Relaxed structures: RbLiS

In RbLiS, every Rb atom was replaced by Na or K. Each began in the structure of RbLiS, and the atoms and the lattice relaxed within its symmetry.

RbLiS (P4/nmm), relaxed in PBEsol (VASP):
{"group": "P4/nmm", "origin": 2, "cell": {"a": 4.366, "c": 7.194}, "sites": [["Li", "2a", 0.25, 0.75, 0], ["Rb", "2c", 0.25, 0.25, 0.3401], ["S", "2c", 0.25, 0.25, 0.8233]]}

RbLiS (P4/nmm), relaxed in LDA (GPAW):
{"group": "P4/nmm", "origin": 2, "cell": {"a": 4.301, "c": 7.062}, "sites": [["Li", "2a", 0.25, 0.75, 0], ["Rb", "2c", 0.25, 0.25, 0.3431], ["S", "2c", 0.25, 0.25, 0.8216]]}

NaLiS (P4/nmm), relaxed in PBEsol (VASP):
{"group": "P4/nmm", "origin": 2, "cell": {"a": 3.993, "c": 6.486}, "sites": [["Li", "2a", 0.25, 0.75, 0], ["Na", "2c", 0.25, 0.25, 0.3508], ["S", "2c", 0.25, 0.25, 0.7835]]}

NaLiS (P4/nmm), relaxed in LDA (GPAW):
{"group": "P4/nmm", "origin": 2, "cell": {"a": 3.932, "c": 6.405}, "sites": [["Li", "2a", 0.25, 0.75, 0], ["Na", "2c", 0.25, 0.25, 0.3513], ["S", "2c", 0.25, 0.25, 0.7813]]}

KLiS (P4/nmm), held on the lattice of RbLiS, relaxed in PBEsol (VASP):
{"group": "P4/nmm", "origin": 2, "cell": {"a": 4.366, "c": 7.194}, "sites": [["K", "2c", 0.25, 0.25, 0.3334], ["Li", "2a", 0.25, 0.75, 0], ["S", "2c", 0.25, 0.25, 0.8154]]}

KLiS (P4/nmm), held on the lattice of RbLiS, relaxed in LDA (GPAW):
{"group": "P4/nmm", "origin": 2, "cell": {"a": 4.301, "c": 7.063}, "sites": [["K", "2c", 0.25, 0.25, 0.3358], ["Li", "2a", 0.25, 0.75, 0], ["S", "2c", 0.25, 0.25, 0.8124]]}
